Relaxed structures: Mg5Pd2Cu

In Mg5Pd2Cu, one Mg atom in 20 (13-fold site) was replaced by Al or Ca. All runs used one cell of 32 atoms, in which the atoms and the lattice relaxed.

Mg5Pd2Cu (Pbam), relaxed in r2SCAN:
{"group": "Pbam", "cell": {"a": 5.605, "b": 10.899, "c": 4.422}, "sites": [["Cu", "2c", 0, 0.5, 0], ["Mg", "2a", 0, 0, 0], ["Mg", "4g", 0.1128, 0.2681, 0], ["Mg", "4h", 0.1743, 0.6079, 0.5], ["Pd", "4h", 0.1639, 0.8641, 0.5]]}

Mg5Pd2Cu (Pbam), relaxed in PBEsol:
{"group": "Pbam", "cell": {"a": 5.59, "b": 10.875, "c": 4.397}, "sites": [["Cu", "2c", 0, 0.5, 0], ["Mg", "2a", 0, 0, 0], ["Mg", "4g", 0.11, 0.2678, 0], ["Mg", "4h", 0.1745, 0.6081, 0.5], ["Pd", "4h", 0.1648, 0.8649, 0.5]]}

Mg5Pd2Cu (Pbam), relaxed in r2SCAN+rVV10:
{"group": "Pbam", "cell": {"a": 5.585, "b": 10.868, "c": 4.405}, "sites": [["Cu", "2c", 0, 0.5, 0], ["Mg", "2a", 0, 0, 0], ["Mg", "4g", 0.1114, 0.2678, 0], ["Mg", "4h", 0.1748, 0.6079, 0.5], ["Pd", "4h", 0.1651, 0.8642, 0.5]]}

Mg5Pd2Cu (Pbam), relaxed in HISS:
{"group": "Pbam", "cell": {"a": 5.636, "b": 10.937, "c": 4.465}, "sites": [["Cu", "2c", 0, 0.5, 0], ["Mg", "2a", 0, 0, 0], ["Mg", "4g", 0.1162, 0.2687, 0], ["Mg", "4h", 0.1752, 0.6081, 0.5], ["Pd", "4h", 0.163, 0.8637, 0.5]]}

Mg5Pd2Cu (Pbam), relaxed in HSE06:
{"group": "Pbam", "cell": {"a": 5.636, "b": 10.939, "c": 4.455}, "sites": [["Cu", "2c", 0, 0.5, 0], ["Mg", "2a", 0, 0, 0], ["Mg", "4g", 0.1149, 0.2684, 0], ["Mg", "4h", 0.175, 0.6082, 0.5], ["Pd", "4h", 0.1626, 0.8638, 0.5]]}

Al substituting for Mg (13-fold site) in Mg5Pd2Cu (Pbam), 1 in 20, relaxed in r2SCAN:
32
Lattice="-5.5983 0.0526 -4.4073 5.5983 -0.0526 -4.4073 0.1021 -10.8621 0" pbc="T T T"
Cu 0.168 -5.4 -8.715
Mg 1.887 -9.711 -6.611
Pd -0.854 -9.388 -6.611
Pd 1.912 -6.792 -6.611
Mg -0.909 -6.626 -6.611
Al 1.007 -4.279 -6.611
Pd -1.659 -3.965 -6.611
Pd 0.852 -1.647 -6.611
Mg -1.853 -1.183 -6.611
Cu 0.168 -5.4 -4.507
Mg 4.995 -2.979 -4.464
Mg 3.496 -8.368 -4.426
Mg -2.103 -8.315 -4.389
Mg 0.699 -7.953 -4.399
Mg -4.9 -7.901 -4.416
Mg -2.698 -5.397 -4.426
Mg 2.9 -5.449 -4.389
Mg -0.603 -2.926 -4.35
Mg 2.18 -2.57 -4.425
Mg -3.418 -2.517 -4.389
Mg 5.582 -0.063 -4.398
Cu -2.819 0.026 -4.424
Mg -0.016 -0.01 -4.417
Cu 2.779 -0.027 -4.39
Mg 1.9 -9.707 -2.204
Pd -0.827 -9.35 -2.204
Pd 1.95 -6.921 -2.204
Mg -0.893 -6.524 -2.204
Mg 1.078 -4.274 -2.204
Pd -2.041 -3.884 -2.204
Pd 0.906 -1.503 -2.204
Mg -1.84 -1.117 -2.204

Al substituting for Mg (13-fold site) in Mg5Pd2Cu (Pbam), 1 in 20, relaxed in PBEsol:
32
Lattice="-5.586 0.0495 -4.3838 5.586 -0.0495 -4.3838 0.096 -10.8371 0" pbc="T T T"
Mg 1.874 -9.688 -6.576
Pd -0.867 -9.381 -6.576
Pd 1.902 -6.757 -6.576
Mg -0.913 -6.621 -6.576
Al 1 -4.263 -6.576
Pd -1.647 -3.958 -6.576
Pd 0.847 -1.642 -6.576
Mg -1.849 -1.185 -6.576
Cu 0.177 -5.396 -4.484
Mg 4.993 -2.972 -4.452
Cu 2.873 -10.855 -4.365
Cu -2.713 -10.806 -4.403
Mg -2.117 -8.29 -4.363
Mg 3.469 -8.34 -4.404
Mg -4.908 -7.894 -4.389
Mg 0.678 -7.943 -4.378
Mg -2.685 -5.382 -4.409
Mg 2.901 -5.432 -4.358
Mg 2.185 -2.558 -4.397
Mg -3.401 -2.508 -4.37
Mg 5.57 -0.064 -4.374
Mg -0.016 -0.015 -4.393
Cu -5.409 -5.347 -4.284
Mg -0.593 -2.923 -4.315
Mg 1.888 -9.68 -2.192
Pd -0.836 -9.339 -2.192
Pd 1.934 -6.896 -2.192
Mg -0.894 -6.508 -2.192
Mg 1.077 -4.262 -2.192
Pd -2.049 -3.881 -2.192
Pd 0.905 -1.489 -2.192
Mg -1.841 -1.118 -2.192

Al substituting for Mg (13-fold site) in Mg5Pd2Cu (Pbam), 1 in 20, relaxed in r2SCAN+rVV10:
32
Lattice="-5.5767 0.0551 -4.3912 5.5767 -0.0551 -4.3912 0.1067 -10.8314 0" pbc="T T T"
Cu 0.165 -5.384 -8.686
Mg 1.882 -9.685 -6.587
Pd -0.852 -9.36 -6.587
Pd 1.904 -6.777 -6.587
Mg -0.906 -6.606 -6.587
Al 1.013 -4.267 -6.587
Pd -1.652 -3.951 -6.587
Pd 0.861 -1.636 -6.587
Mg -1.842 -1.177 -6.587
Cu 0.165 -5.384 -4.488
Mg -2.099 -8.288 -4.373
Mg 3.478 -8.343 -4.41
Mg -4.885 -7.879 -4.398
Mg 0.691 -7.934 -4.384
Mg -2.686 -5.381 -4.41
Mg 2.891 -5.436 -4.373
Mg 4.986 -2.968 -4.444
Mg 2.183 -2.569 -4.407
Mg -3.394 -2.514 -4.375
Mg 5.559 -0.064 -4.382
Cu -2.811 0.025 -4.407
Mg -0.017 -0.009 -4.4
Cu 2.766 -0.03 -4.375
Mg -0.59 -2.912 -4.339
Mg 1.895 -9.679 -2.196
Pd -0.826 -9.326 -2.196
Pd 1.939 -6.901 -2.196
Mg -0.889 -6.509 -2.196
Mg 1.072 -4.262 -2.196
Pd -2.009 -3.879 -2.196
Pd 0.909 -1.496 -2.196
Mg -1.83 -1.116 -2.196

Al substituting for Mg (13-fold site) in Mg5Pd2Cu (Pbam), 1 in 20, relaxed in HISS:
32
Lattice="-5.6221 0.0557 -4.4471 5.6221 -0.0557 -4.4471 0.1081 -10.9088 0" pbc="T T T"
Cu 0.158 -5.426 -8.794
Mg 1.901 -9.745 -6.671
Pd -0.84 -9.419 -6.671
Pd 1.91 -6.813 -6.671
Mg -0.919 -6.655 -6.671
Al 1.014 -4.298 -6.671
Pd -1.65 -3.982 -6.671
Pd 0.857 -1.672 -6.671
Mg -1.851 -1.193 -6.671
Mg 3.532 -8.412 -4.464
Mg -4.901 -7.925 -4.459
Mg -2.718 -5.42 -4.461
Cu 0.158 -5.426 -4.547
Mg 5.005 -3 -4.505
Mg 2.178 -2.576 -4.473
Cu -2.823 0.026 -4.466
Mg -0.011 -0.011 -4.456
Mg -2.09 -8.357 -4.43
Mg 0.721 -7.981 -4.436
Mg 2.904 -5.476 -4.433
Mg -0.618 -2.944 -4.389
Mg -3.444 -2.52 -4.421
Mg 5.611 -0.066 -4.438
Cu 2.799 -0.029 -4.428
Mg 1.913 -9.749 -2.224
Pd -0.82 -9.383 -2.224
Pd 1.954 -6.953 -2.224
Mg -0.906 -6.553 -2.224
Mg 1.094 -4.29 -2.224
Pd -2.065 -3.889 -2.224
Pd 0.915 -1.521 -2.224
Mg -1.833 -1.12 -2.224

Al substituting for Mg (13-fold site) in Mg5Pd2Cu (Pbam), 1 in 20, relaxed in HSE06:
32
Lattice="-5.6254 0.0593 -4.4406 5.6254 -0.0593 -4.4406 0.1151 -10.9056 0" pbc="T T T"
Cu 0.169 -5.427 -8.784
Mg 1.91 -9.743 -6.661
Pd -0.831 -9.42 -6.661
Pd 1.921 -6.811 -6.661
Mg -0.913 -6.657 -6.661
Al 1.012 -4.295 -6.661
Pd -1.649 -3.979 -6.661
Pd 0.844 -1.674 -6.661
Mg -1.857 -1.193 -6.661
Cu -2.709 -10.873 -4.46
Mg 3.535 -8.406 -4.458
Mg -4.902 -7.925 -4.451
Mg -2.71 -5.415 -4.459
Cu 0.169 -5.427 -4.538
Mg 5.01 -3.003 -4.507
Mg 2.182 -2.575 -4.465
Cu 2.916 -10.932 -4.422
Mg -2.09 -8.347 -4.423
Mg 0.723 -7.985 -4.43
Mg 2.916 -5.474 -4.422
Mg -0.615 -2.943 -4.374
Mg -3.443 -2.516 -4.416
Mg 5.614 -0.072 -4.432
Mg -0.011 -0.013 -4.45
Mg 1.922 -9.746 -2.22
Pd -0.81 -9.381 -2.22
Pd 1.964 -6.951 -2.22
Mg -0.9 -6.55 -2.22
Mg 1.102 -4.289 -2.22
Pd -2.075 -3.887 -2.22
Pd 0.909 -1.521 -2.22
Mg -1.839 -1.119 -2.22

Ca substituting for Mg (13-fold site) in Mg5Pd2Cu (Pbam), 1 in 20, relaxed in r2SCAN:
32
Lattice="-5.6747 -0.0065 -4.4727 5.6747 0.0065 -4.4727 -0.0124 -10.9391 0" pbc="T T T"
Mg 1.844 -9.743 -6.709
Pd -0.928 -9.453 -6.709
Pd 2.089 -7.032 -6.709
Mg -0.977 -6.677 -6.709
Ca 1.038 -4.253 -6.709
Pd -1.973 -3.93 -6.709
Pd 0.901 -1.354 -6.709
Mg -1.84 -1.141 -6.709
Mg -3.554 -2.443 -4.622
Mg -0.041 -10.915 -4.475
Cu 2.827 -10.903 -4.499
Mg 5.633 -10.908 -4.47
Mg -2.151 -8.419 -4.484
Mg 3.523 -8.412 -4.461
Mg 0.701 -7.973 -4.533
Mg -2.791 -5.486 -4.54
Mg 4.939 -2.905 -4.536
Cu -2.847 -10.91 -4.446
Mg -4.974 -7.98 -4.413
Mg 2.884 -5.48 -4.405
Mg -0.736 -2.911 -4.409
Cu -0.073 -5.479 -4.349
Mg 2.12 -2.436 -4.324
Mg 1.819 -9.759 -2.236
Pd -0.98 -9.559 -2.236
Pd 1.949 -6.994 -2.236
Mg -0.914 -6.8 -2.236
Mg 1.01 -4.298 -2.236
Pd -1.737 -4.182 -2.236
Pd 0.747 -1.42 -2.236
Mg -1.984 -1.262 -2.236
Cu -0.073 -5.479 -0.123

Ca substituting for Mg (13-fold site) in Mg5Pd2Cu (Pbam), 1 in 20, relaxed in PBEsol:
32
Lattice="-5.6697 -0.0062 -4.4505 5.6697 0.0062 -4.4505 -0.0118 -10.8888 0" pbc="T T T"
Mg 1.845 -9.698 -6.676
Pd -0.921 -9.414 -6.676
Pd 2.146 -6.986 -6.676
Mg -0.967 -6.632 -6.676
Ca 1.04 -4.234 -6.676
Pd -1.971 -3.924 -6.676
Pd 0.878 -1.349 -6.676
Mg -1.853 -1.134 -6.676
Mg -3.559 -2.431 -4.602
Mg -0.038 -10.858 -4.456
Cu 2.841 -10.85 -4.482
Mg -2.141 -8.371 -4.466
Mg 0.713 -7.92 -4.533
Mg -2.803 -5.458 -4.511
Mg 4.933 -2.884 -4.504
Cu -2.829 -10.856 -4.419
Mg 5.632 -10.852 -4.445
Mg 3.529 -8.365 -4.435
Mg -4.957 -7.926 -4.368
Mg 2.867 -5.451 -4.39
Mg -0.736 -2.89 -4.397
Cu -0.101 -5.44 -4.331
Mg 2.11 -2.424 -4.299
Mg 1.808 -9.711 -2.225
Pd -1.003 -9.557 -2.225
Pd 1.973 -6.963 -2.225
Mg -0.865 -6.801 -2.225
Mg 1.006 -4.279 -2.225
Pd -1.73 -4.2 -2.225
Pd 0.717 -1.408 -2.225
Mg -2.006 -1.287 -2.225
Cu -0.101 -5.44 -0.12

Ca substituting for Mg (13-fold site) in Mg5Pd2Cu (Pbam), 1 in 20, relaxed in r2SCAN+rVV10:
32
Lattice="-5.65 -0.0076 -4.4574 5.65 0.0076 -4.4574 -0.0143 -10.9072 0" pbc="T T T"
Mg 1.826 -9.714 -6.686
Pd -0.937 -9.429 -6.686
Pd 2.066 -7.008 -6.686
Mg -0.969 -6.661 -6.686
Ca 1.036 -4.243 -6.686
Pd -1.952 -3.925 -6.686
Pd 0.894 -1.353 -6.686
Mg -1.841 -1.141 -6.686
Mg -3.531 -2.445 -4.598
Mg -0.05 -10.884 -4.459
Cu 2.801 -10.871 -4.481
Mg 5.6 -10.877 -4.456
Mg -2.151 -8.392 -4.468
Mg 0.689 -7.959 -4.512
Mg -2.772 -5.472 -4.522
Mg 4.925 -2.892 -4.519
Cu -2.849 -10.878 -4.433
Mg 3.499 -8.385 -4.447
Mg -4.961 -7.966 -4.403
Mg 2.878 -5.464 -4.393
Mg -0.725 -2.899 -4.396
Cu -0.059 -5.464 -4.335
Mg 2.119 -2.437 -4.317
Mg 1.806 -9.725 -2.229
Pd -0.982 -9.527 -2.229
Pd 1.934 -6.965 -2.229
Mg -0.916 -6.775 -2.229
Mg 1.011 -4.279 -2.229
Pd -1.728 -4.16 -2.229
Pd 0.76 -1.411 -2.229
Mg -1.97 -1.255 -2.229
Cu -0.059 -5.464 -0.122

Ca substituting for Mg (13-fold site) in Mg5Pd2Cu (Pbam), 1 in 20, relaxed in HISS:
32
Lattice="-5.7119 -0.0023 -4.5182 5.7119 0.0023 -4.5182 -0.0043 -10.9926 0" pbc="T T T"
Mg 1.856 -9.782 -6.777
Pd -0.922 -9.493 -6.777
Pd 2.129 -7.069 -6.777
Mg -0.982 -6.713 -6.777
Ca 1.07 -4.256 -6.777
Pd -1.986 -3.931 -6.777
Pd 0.907 -1.344 -6.777
Mg -1.832 -1.139 -6.777
Mg -3.597 -2.44 -4.7
Cu 2.842 -10.956 -4.551
Mg 0.734 -8.007 -4.587
Mg -2.798 -5.511 -4.595
Mg 4.951 -2.933 -4.589
Cu -2.87 -10.958 -4.485
Mg -0.041 -10.966 -4.519
Mg 5.671 -10.964 -4.517
Mg -2.14 -8.465 -4.535
Mg 3.572 -8.462 -4.502
Mg -4.978 -8.01 -4.45
Cu -0.066 -5.511 -4.39
Mg 2.914 -5.508 -4.441
Mg -0.761 -2.935 -4.447
Mg 2.115 -2.438 -4.337
Mg 1.823 -9.811 -2.259
Pd -0.981 -9.603 -2.259
Pd 1.975 -7.043 -2.259
Mg -0.911 -6.847 -2.259
Mg 1.027 -4.329 -2.259
Pd -1.724 -4.218 -2.259
Pd 0.714 -1.435 -2.259
Mg -2.01 -1.274 -2.259
Cu -0.066 -5.511 -0.129

Ca substituting for Mg (13-fold site) in Mg5Pd2Cu (Pbam), 1 in 20, relaxed in HSE06:
32
Lattice="-5.7205 -0.0039 -4.5075 5.7205 0.0039 -4.5075 -0.0074 -10.9807 0" pbc="T T T"
Mg 1.863 -9.771 -6.761
Pd -0.914 -9.481 -6.761
Pd 2.163 -7.058 -6.761
Mg -0.985 -6.696 -6.761
Ca 1.068 -4.249 -6.761
Pd -2 -3.927 -6.761
Pd 0.902 -1.339 -6.761
Mg -1.834 -1.136 -6.761
Mg -3.607 -2.436 -4.695
Mg 0.737 -7.992 -4.589
Mg -2.812 -5.504 -4.582
Mg 4.955 -2.923 -4.576
Mg -0.039 -10.951 -4.51
Cu -2.863 -10.946 -4.473
Cu 2.857 -10.942 -4.542
Mg 5.682 -10.947 -4.505
Mg -2.143 -8.45 -4.527
Mg 3.578 -8.446 -4.488
Mg -4.984 -7.996 -4.426
Cu -0.086 -5.5 -4.381
Mg 2.908 -5.5 -4.433
Mg -0.765 -2.927 -4.439
Mg 2.114 -2.432 -4.319
Mg 1.82 -9.803 -2.254
Pd -0.993 -9.613 -2.254
Pd 1.989 -7.041 -2.254
Mg -0.89 -6.858 -2.254
Mg 1.023 -4.326 -2.254
Pd -1.728 -4.234 -2.254
Pd 0.687 -1.435 -2.254
Mg -2.029 -1.29 -2.254
Cu -0.086 -5.5 -0.126
